Relaxed structures: Nb2C

Biaxial strain was applied to Nb2C in the (10-10) plane. Positive strain is tensile. The atoms and the rest of the lattice relaxed, so that the only stress is the imposed one.

Nb2C (P-3m1), relaxed in AM05 (VASP):
{"group": "P-3m1", "cell": {"a": 3.117, "c": 4.955}, "sites": [["C", "1a", 0, 0, 0], ["Nb", "2d", "1/3", "2/3", 0.2506]]}

Nb2C (P-3m1), relaxed in TM (VASP):
{"group": "P-3m1", "cell": {"a": 3.118, "c": 4.97}, "sites": [["C", "1a", 0, 0, 0], ["Nb", "2d", "1/3", "2/3", 0.2499]]}

Nb2C (P-3m1), +0.75% biaxial strain in the (10-10) plane, relaxed in r2SCAN (our DFT code):
{"group": "C2/m", "cell": {"a": 5.398, "b": 3.157, "c": 5.019, "beta": 90.41}, "sites": [["C", "2a", 0, 0, 0], ["Nb", "4i", 0.1682, 0.5, 0.2496]]}

Nb2C (P-3m1), +0.75% biaxial strain in the (10-10) plane, relaxed in PBEsol (our DFT code):
{"group": "C2/m", "cell": {"a": 5.334, "b": 3.133, "c": 4.985, "beta": 92.16}, "sites": [["C", "2a", 0, 0, 0], ["Nb", "4i", 0.1757, 0.5, 0.2495]]}

Nb2C (P-3m1), +0.75% biaxial strain in the (10-10) plane, relaxed in AM05 (VASP):
{"group": "C2/m", "cell": {"a": 5.346, "b": 3.141, "c": 4.992, "beta": 92.27}, "sites": [["C", "2a", 0, 0, 0], ["Nb", "4i", 0.1762, 0.5, 0.2501]]}

Nb2C (P-3m1), +0.75% biaxial strain in the (10-10) plane, relaxed in TM (VASP):
{"group": "C2/m", "cell": {"a": 5.361, "b": 3.142, "c": 5.006, "beta": 91.09}, "sites": [["C", "2a", 0, 0, 0], ["Nb", "4i", 0.1709, 0.5, 0.2493]]}

Nb2C (P-3m1), +0.75% biaxial strain in the (10-10) plane, relaxed in HSE06 (our DFT code):
{"group": "C2/m", "cell": {"a": 5.363, "b": 3.138, "c": 4.997, "beta": 90.37}, "sites": [["C", "2a", 0, 0, 0], ["Nb", "4i", 0.1678, 0.5, 0.2485]]}

Nb2C (P-3m1), +1.5% biaxial strain in the (10-10) plane, relaxed in r2SCAN (our DFT code):
{"group": "C2/m", "cell": {"a": 5.364, "b": 3.18, "c": 5.055, "beta": 91.07}, "sites": [["C", "2a", 0, 0, 0], ["Nb", "4i", 0.1709, 0.5, 0.249]]}

Nb2C (P-3m1), +1.5% biaxial strain in the (10-10) plane, relaxed in PBEsol (our DFT code):
{"group": "C2/m", "cell": {"a": 5.3, "b": 3.157, "c": 5.023, "beta": 93.3}, "sites": [["C", "2a", 0, 0, 0], ["Nb", "4i", 0.18, 0.5, 0.2487]]}

Nb2C (P-3m1), +1.5% biaxial strain in the (10-10) plane, relaxed in AM05 (VASP):
{"group": "C2/m", "cell": {"a": 5.314, "b": 3.164, "c": 5.029, "beta": 93.23}, "sites": [["C", "2a", 0, 0, 0], ["Nb", "4i", 0.1797, 0.5, 0.2493]]}

Nb2C (P-3m1), +1.5% biaxial strain in the (10-10) plane, relaxed in TM (VASP):
{"group": "C2/m", "cell": {"a": 5.325, "b": 3.165, "c": 5.043, "beta": 92.02}, "sites": [["C", "2a", 0, 0, 0], ["Nb", "4i", 0.1743, 0.5, 0.2486]]}

Nb2C (P-3m1), +1.5% biaxial strain in the (10-10) plane, relaxed in HSE06 (our DFT code):
{"group": "C2/m", "cell": {"a": 5.335, "b": 3.162, "c": 5.033, "beta": 90.73}, "sites": [["C", "2a", 0, 0, 0], ["Nb", "4i", 0.1689, 0.5, 0.2479]]}

Nb2C (P-3m1), +2.25% biaxial strain in the (10-10) plane, relaxed in r2SCAN (our DFT code):
{"group": "C2/m", "cell": {"a": 5.334, "b": 3.204, "c": 5.087, "beta": 91.72}, "sites": [["C", "2a", 0, 0, 0], ["Nb", "4i", 0.1734, 0.5, 0.2484]]}

Nb2C (P-3m1), +2.25% biaxial strain in the (10-10) plane, relaxed in PBEsol (our DFT code):
{"group": "C2/m", "cell": {"a": 5.262, "b": 3.18, "c": 5.065, "beta": 95.68}, "sites": [["C", "2a", 0, 0, 0], ["Nb", "4i", 0.1899, 0.5, 0.2479]]}

Nb2C (P-3m1), +2.25% biaxial strain in the (10-10) plane, relaxed in AM05 (VASP):
{"group": "C2/m", "cell": {"a": 5.281, "b": 3.188, "c": 5.065, "beta": 95.07}, "sites": [["C", "2a", 0, 0, 0], ["Nb", "4i", 0.1873, 0.5, 0.2484]]}

Nb2C (P-3m1), +2.25% biaxial strain in the (10-10) plane, relaxed in TM (VASP):
{"group": "C2/m", "cell": {"a": 5.293, "b": 3.188, "c": 5.076, "beta": 93.03}, "sites": [["C", "2a", 0, 0, 0], ["Nb", "4i", 0.1781, 0.5, 0.248]]}

Nb2C (P-3m1), +2.25% biaxial strain in the (10-10) plane, relaxed in HSE06 (our DFT code):
{"group": "C2/m", "cell": {"a": 5.313, "b": 3.185, "c": 5.064, "beta": 90.97}, "sites": [["C", "2a", 0, 0, 0], ["Nb", "4i", 0.1696, 0.5, 0.2471]]}

Nb2C (P-3m1), +2.25% biaxial strain in the (10-10) plane, other dimensions held, relaxed in r2SCAN (our DFT code):
{"group": "C2/m", "cell": {"a": 5.427, "b": 3.204, "c": 5.095, "beta": 90.0}, "sites": [["C", "2a", 0, 0, 0], ["Nb", "4i", 0.1669, 0.5, 0.2471]]}

Nb2C (P-3m1), +2.25% biaxial strain in the (10-10) plane, other dimensions held, relaxed in PBEsol (our DFT code):
{"group": "C2/m", "cell": {"a": 5.387, "b": 3.18, "c": 5.059, "beta": 90.0}, "sites": [["C", "2a", 0, 0, 0], ["Nb", "4i", 0.1667, 0.5, 0.2464]]}

Nb2C (P-3m1), +2.25% biaxial strain in the (10-10) plane, other dimensions held, relaxed in AM05 (VASP):
{"group": "C2/m", "cell": {"a": 5.4, "b": 3.188, "c": 5.066, "beta": 90.0}, "sites": [["C", "2a", 0, 0, 0], ["Nb", "4i", 0.1668, 0.5, 0.247]]}

Nb2C (P-3m1), +2.25% biaxial strain in the (10-10) plane, other dimensions held, relaxed in TM (VASP):
{"group": "C2/m", "cell": {"a": 5.401, "b": 3.188, "c": 5.082, "beta": 90.0}, "sites": [["C", "2a", 0, 0, 0], ["Nb", "4i", 0.1667, 0.5, 0.2465]]}

Nb2C (P-3m1), +2.25% biaxial strain in the (10-10) plane, other dimensions held, relaxed in HSE06 (our DFT code):
{"group": "C2/m", "cell": {"a": 5.395, "b": 3.185, "c": 5.073, "beta": 90.0}, "sites": [["C", "2a", 0, 0, 0], ["Nb", "4i", 0.1667, 0.5, 0.2459]]}
